Relaxed structures: Co2NiSi6

Biaxial strain was applied to Co2NiSi6 in the (100) plane. Positive strain is tensile. Indices refer to the conventional cell of the ordered crystal (I4/mmm). On the cubic axes of the simpler crystal in which Co and Ni aren't told apart, (100) is of the type {110}. The atoms and the rest of the lattice relaxed, so that the only stress is the imposed one.

Co2NiSi6 (I4/mmm), -1% biaxial strain in the (100) plane, relaxed in PBE (VASP):
{"group": "Immm", "cell": {"a": 3.759, "b": 3.827, "c": 15.971}, "sites": [["Co", "4i", 0, 0, 0.3342], ["Ni", "2a", 0, 0, 0], ["Si", "4j", 0, 0.5, 0.0844], ["Si", "4j", 0, 0.5, 0.2507], ["Si", "4j", 0, 0.5, 0.414]]}

Co2NiSi6 (I4/mmm), +1% biaxial strain in the (100) plane, relaxed in PBE (VASP):
{"group": "Immm", "cell": {"a": 3.768, "b": 3.835, "c": 16.294}, "sites": [["Co", "4i", 0, 0, 0.3341], ["Ni", "2a", 0, 0, 0], ["Si", "4j", 0, 0.5, 0.0846], ["Si", "4j", 0, 0.5, 0.2507], ["Si", "4j", 0, 0.5, 0.4137]]}

Co2NiSi6 (I4/mmm), +2% biaxial strain in the (100) plane, relaxed in PBE (VASP):
{"group": "Immm", "cell": {"a": 3.735, "b": 3.873, "c": 16.455}, "sites": [["Co", "4i", 0, 0, 0.3341], ["Ni", "2a", 0, 0, 0], ["Si", "4j", 0, 0.5, 0.0838], ["Si", "4j", 0, 0.5, 0.2515], ["Si", "4j", 0, 0.5, 0.4127]]}

Co2NiSi6 (I4/mmm), +2% biaxial strain in the (100) plane, other dimensions held, relaxed in PBE (VASP):
{"group": "Immm", "cell": {"a": 3.797, "b": 3.873, "c": 16.455}, "sites": [["Co", "4i", 0, 0, 0.3341], ["Ni", "2a", 0, 0, 0], ["Si", "4j", 0, 0.5, 0.0847], ["Si", "4j", 0, 0.5, 0.2508], ["Si", "4j", 0, 0.5, 0.4135]]}
